Relaxed structures: ZnTe

A uniaxial stress strained ZnTe along [111]. Positive strain is tensile. The atoms and the rest of the lattice relaxed, so that the only stress is the imposed one.

ZnTe (F-43m), relaxed in LDA+SOC (VASP):
{"group": "F-43m", "cell": {"a": 6.011}, "sites": [["Te", "4c", 0.25, 0.25, 0.25], ["Zn", "4a", 0, 0, 0]]}

ZnTe (F-43m), relaxed in rMS-RPBEl (VASP):
{"group": "F-43m", "cell": {"a": 6.156}, "sites": [["Te", "4d", 0.25, 0.25, 0.75], ["Zn", "4a", 0, 0, 0]]}

ZnTe (F-43m), +0.5% uniaxial strain along [111], relaxed in r2SCAN (our DFT code):
{"group": "R3m", "cell": {"a": 4.318, "c": 10.643}, "sites": [["Te", "3a", 0, 0, 0.7503], ["Zn", "3a", 0, 0, 0.9997]]}

ZnTe (F-43m), +0.5% uniaxial strain along [111], relaxed in PBEsol (our DFT code):
{"group": "R3m", "cell": {"a": 4.284, "c": 10.559}, "sites": [["Te", "3a", 0, 0, 0.7503], ["Zn", "3a", 0, 0, 0.9997]]}

ZnTe (F-43m), +0.5% uniaxial strain along [111], relaxed in LDA+SOC (VASP):
{"group": "R3m", "cell": {"a": 4.245, "c": 10.463}, "sites": [["Te", "3a", 0, 0, 0.7504], ["Zn", "3a", 0, 0, 0.9996]]}

ZnTe (F-43m), +0.5% uniaxial strain along [111], relaxed in rMS-RPBEl (VASP):
{"group": "R3m", "cell": {"a": 4.349, "c": 10.715}, "sites": [["Te", "3a", 0, 0, 0.7501], ["Zn", "3a", 0, 0, 0.9999]]}

ZnTe (F-43m), +1% uniaxial strain along [111], relaxed in r2SCAN (our DFT code):
{"group": "R3m", "cell": {"a": 4.314, "c": 10.696}, "sites": [["Te", "3a", 0, 0, 0.7506], ["Zn", "3a", 0, 0, 0.9994]]}

ZnTe (F-43m), +1% uniaxial strain along [111], relaxed in LDA+SOC (VASP):
{"group": "R3m", "cell": {"a": 4.24, "c": 10.515}, "sites": [["Te", "3a", 0, 0, 0.2493], ["Zn", "3a", 0, 0, 0.0007]]}

ZnTe (F-43m), +1% uniaxial strain along [111], relaxed in rMS-RPBEl (VASP):
{"group": "R3m", "cell": {"a": 4.345, "c": 10.769}, "sites": [["Te", "3a", 0, 0, 0.2498], ["Zn", "3a", 0, 0, 0.0002]]}

ZnTe (F-43m), +1.5% uniaxial strain along [111], relaxed in r2SCAN (our DFT code):
{"group": "R3m", "cell": {"a": 4.309, "c": 10.749}, "sites": [["Te", "3a", 0, 0, 0.7509], ["Zn", "3a", 0, 0, 0.9991]]}

ZnTe (F-43m), +1.5% uniaxial strain along [111], relaxed in PBEsol (our DFT code):
{"group": "R3m", "cell": {"a": 4.275, "c": 10.664}, "sites": [["Te", "3a", 0, 0, 0.249], ["Zn", "3a", 0, 0, 0.001]]}

ZnTe (F-43m), +1.5% uniaxial strain along [111], relaxed in LDA+SOC (VASP):
{"group": "R3m", "cell": {"a": 4.235, "c": 10.568}, "sites": [["Te", "3a", 0, 0, 0.751], ["Zn", "3a", 0, 0, 0.999]]}

ZnTe (F-43m), +1.5% uniaxial strain along [111], relaxed in rMS-RPBEl (VASP):
{"group": "R3m", "cell": {"a": 4.342, "c": 10.822}, "sites": [["Te", "3a", 0, 0, 0.7503], ["Zn", "3a", 0, 0, 0.9997]]}

ZnTe (F-43m), +1.5% uniaxial strain along [111], other dimensions held, relaxed in r2SCAN (our DFT code):
{"group": "R3m", "cell": {"a": 4.323, "c": 10.749}, "sites": [["Te", "3a", 0, 0, 0.2493], ["Zn", "3a", 0, 0, 0.0007]]}

ZnTe (F-43m), +1.5% uniaxial strain along [111], other dimensions held, relaxed in PBEsol (our DFT code):
{"group": "R3m", "cell": {"a": 4.289, "c": 10.664}, "sites": [["Te", "3a", 0, 0, 0.7508], ["Zn", "3a", 0, 0, 0.9992]]}

ZnTe (F-43m), +1.5% uniaxial strain along [111], other dimensions held, relaxed in LDA+SOC (VASP):
{"group": "R3m", "cell": {"a": 4.25, "c": 10.568}, "sites": [["Te", "3a", 0, 0, 0.7508], ["Zn", "3a", 0, 0, 0.9992]]}

ZnTe (F-43m), +1.5% uniaxial strain along [111], other dimensions held, relaxed in rMS-RPBEl (VASP):
{"group": "R3m", "cell": {"a": 4.353, "c": 10.822}, "sites": [["Te", "3a", 0, 0, 0.2498], ["Zn", "3a", 0, 0, 0.0002]]}
